Relaxed structures: HfCu2

Films of HfCu2 with (110) faces were cut to different thicknesses. Each has the bulk's composition, and bare surfaces. The in-plane lattice was held at the bulk's, and all atoms relaxed.

The (110) surface of HfCu2 (I4/mmm), 4.6 Å film, relaxed in r2SCAN (VASP):
6
Lattice="4.6016 0 0 -2.3008 4.1886 0 0 0 15.2904" pbc="T T F"
Hf 2.301 0 6.457
Cu 0 1.42 6.586
Cu 2.301 2.769 6.586
Cu 2.301 1.42 8.704
Cu 0 2.769 8.704
Hf 0 0 8.834

The (110) surface of HfCu2 (I4/mmm), 4.6 Å film, relaxed in PBEsol (GPAW):
6
Lattice="4.5888 0 0 -2.2944 4.1859 0 0 0 15.2904" pbc="T T F"
Hf 2.294 0 6.47
Cu 0 1.421 6.578
Cu 2.294 2.765 6.578
Cu 2.294 1.421 8.712
Cu 0 2.765 8.712
Hf 0 0 8.82

The (110) surface of HfCu2 (I4/mmm), 6.9 Å film, relaxed in r2SCAN (VASP):
9
Lattice="4.6016 0 0 -2.3008 4.1886 0 0 0 17.5808" pbc="T T F"
Hf 2.301 0 6.405
Cu 0 1.463 6.571
Cu 2.301 2.726 6.571
Hf 0 0 8.79
Cu 2.301 1.403 8.79
Cu 0 2.785 8.79
Cu 0 1.463 11.009
Cu 2.301 2.726 11.009
Hf 2.301 0 11.176

The (110) surface of HfCu2 (I4/mmm), 6.9 Å film, relaxed in PBEsol (GPAW):
9
Lattice="4.5888 0 0 -2.2944 4.1859 0 0 0 17.5808" pbc="T T F"
Hf 2.294 0 6.426
Cu 0 1.46 6.568
Cu 2.294 2.726 6.568
Hf 0 0 8.79
Cu 2.294 1.41 8.79
Cu 0 2.776 8.79
Cu 0 1.46 11.013
Cu 2.294 2.726 11.013
Hf 2.294 0 11.155

The (110) surface of HfCu2 (I4/mmm), 9.2 Å film, relaxed in r2SCAN (VASP):
12
Lattice="4.6016 0 0 -2.3008 4.1886 0 0 0 19.8712" pbc="T T F"
Hf 2.301 0 6.424
Cu 0 1.466 6.545
Cu 2.301 2.723 6.545
Hf 0 0 8.747
Cu 2.301 1.452 8.801
Cu 0 2.737 8.801
Hf 2.301 0 11.125
Cu 0 1.452 11.071
Cu 2.301 2.737 11.071
Cu 2.301 1.466 13.327
Cu 0 2.723 13.327
Hf 0 0 13.448

The (110) surface of HfCu2 (I4/mmm), 9.2 Å film, relaxed in PBEsol (GPAW):
12
Lattice="4.5888 0 0 -2.2944 4.1859 0 0 0 19.8712" pbc="T T F"
Hf 2.294 0 6.453
Cu 0 1.463 6.55
Cu 2.294 2.723 6.55
Hf 0 0 8.757
Cu 2.294 1.458 8.8
Cu 0 2.728 8.8
Hf 2.294 0 11.114
Cu 0 1.458 11.071
Cu 2.294 2.728 11.071
Cu 2.294 1.463 13.321
Cu 0 2.723 13.321
Hf 0 0 13.419

The (110) surface of HfCu2 (I4/mmm), 11.5 Å film, relaxed in r2SCAN (VASP):
15
Lattice="4.6016 0 0 -2.3008 4.1886 0 0 0 22.1616" pbc="T T F"
Hf 2.301 0 6.417
Cu 0 1.461 6.544
Cu 2.301 2.728 6.544
Hf 0 0 8.758
Cu 2.301 1.453 8.779
Cu 0 2.735 8.779
Hf 2.301 0 11.081
Cu 0 1.492 11.081
Cu 2.301 2.696 11.081
Hf 0 0 13.403
Cu 2.301 1.453 13.383
Cu 0 2.735 13.383
Cu 0 1.461 15.617
Cu 2.301 2.728 15.617
Hf 2.301 0 15.744

The (110) surface of HfCu2 (I4/mmm), 11.5 Å film, relaxed in PBEsol (GPAW):
15
Lattice="4.5888 0 0 -2.2944 4.1859 0 0 0 22.1616" pbc="T T F"
Hf 2.294 0 6.445
Cu 0 1.459 6.546
Cu 2.294 2.727 6.546
Hf 0 0 8.765
Cu 2.294 1.458 8.784
Cu 0 2.728 8.784
Hf 2.294 0 11.081
Cu 0 1.494 11.081
Cu 2.294 2.692 11.081
Hf 0 0 13.396
Cu 2.294 1.458 13.377
Cu 0 2.728 13.377
Cu 0 1.459 15.616
Cu 2.294 2.727 15.616
Hf 2.294 0 15.716
